Relaxed structures: Ba3Al2Si2

Films of Ba3Al2Si2 with (010) faces were cut to different thicknesses. Each has the bulk's composition, and bare surfaces. The in-plane lattice was held at the bulk's, and all atoms relaxed.

The (010) surface of Ba3Al2Si2 (Immm), 5.0 Å film, relaxed in PBEsol (GPAW):
14
Lattice="19.8898 0 0 0 4.2694 0 0 0 15.5096" pbc="T T F"
Ba 0 2.135 5.425
Ba 4.546 0 6.061
Ba 15.344 0 6.061
Si 2.659 2.135 7.414
Si 17.23 2.135 7.414
Al 1.386 0 7.663
Al 18.504 0 7.663
Al 8.559 2.135 7.846
Al 11.331 2.135 7.846
Si 7.285 0 8.096
Si 12.604 0 8.096
Ba 5.399 2.135 9.449
Ba 14.491 2.135 9.449
Ba 9.945 0 10.085

The (010) surface of Ba3Al2Si2 (Immm), 7.5 Å film, relaxed in PBEsol (GPAW):
21
Lattice="19.8898 0 0 0 4.2694 0 0 0 18.0193" pbc="T T F"
Al 8.585 2.135 6.327
Al 11.305 2.135 6.327
Ba 3.92 0 6.566
Ba 15.97 0 6.566
Ba 0 2.135 6.653
Si 7.377 0 6.778
Si 12.512 0 6.778
Al 1.345 0 9.01
Ba 9.945 0 9.01
Al 18.545 0 9.01
Si 2.72 2.135 9.01
Ba 6.276 2.135 9.01
Ba 13.613 2.135 9.01
Si 17.17 2.135 9.01
Si 7.377 0 11.241
Si 12.512 0 11.241
Ba 0 2.135 11.367
Ba 3.92 0 11.454
Ba 15.97 0 11.454
Al 8.585 2.135 11.692
Al 11.305 2.135 11.692

The (010) surface of Ba3Al2Si2 (Immm), 10.0 Å film, relaxed in PBEsol (GPAW):
28
Lattice="19.8898 0 0 0 4.2694 0 0 0 20.5289" pbc="T T F"
Ba 0 2.135 6.168
Ba 4.14 0 6.403
Ba 15.75 0 6.403
Al 8.585 2.135 6.91
Al 11.305 2.135 6.91
Si 7.344 0 7.258
Si 12.546 0 7.258
Si 2.68 2.135 8.43
Si 17.21 2.135 8.43
Al 1.313 0 8.481
Al 18.577 0 8.481
Ba 6.279 2.135 9.436
Ba 13.611 2.135 9.436
Ba 9.945 0 9.462
Ba 3.666 0 11.093
Ba 16.224 0 11.093
Ba 0 2.135 11.067
Al 8.632 2.135 12.048
Al 11.258 2.135 12.048
Si 7.265 0 12.099
Si 12.625 0 12.099
Si 2.601 2.135 13.271
Si 17.289 2.135 13.271
Al 1.36 0 13.619
Al 18.53 0 13.619
Ba 5.805 2.135 14.126
Ba 14.085 2.135 14.126
Ba 9.945 0 14.361

The (010) surface of Ba3Al2Si2 (Immm), 12.5 Å film, relaxed in PBEsol (GPAW):
35
Lattice="19.8898 0 0 0 4.2694 0 0 0 23.0386" pbc="T T F"
Ba 3.913 0 6.524
Ba 15.977 0 6.524
Al 8.548 2.135 6.47
Al 11.342 2.135 6.47
Ba 0 2.135 6.575
Si 7.303 0 6.841
Si 12.587 0 6.841
Al 1.31 0 8.92
Al 18.58 0 8.92
Si 2.68 2.135 8.853
Si 17.21 2.135 8.853
Ba 9.945 0 8.992
Ba 6.222 2.135 9.092
Ba 13.668 2.135 9.092
Ba 3.647 0 11.519
Si 7.298 0 11.519
Si 12.592 0 11.519
Ba 16.243 0 11.519
Ba 0 2.135 11.519
Al 8.646 2.135 11.519
Al 11.244 2.135 11.519
Ba 6.222 2.135 13.946
Ba 13.668 2.135 13.946
Ba 9.945 0 14.046
Al 1.31 0 14.118
Al 18.58 0 14.118
Si 2.68 2.135 14.186
Si 17.21 2.135 14.186
Si 7.303 0 16.198
Si 12.587 0 16.198
Ba 3.913 0 16.515
Ba 15.977 0 16.515
Ba 0 2.135 16.464
Al 8.548 2.135 16.568
Al 11.342 2.135 16.568
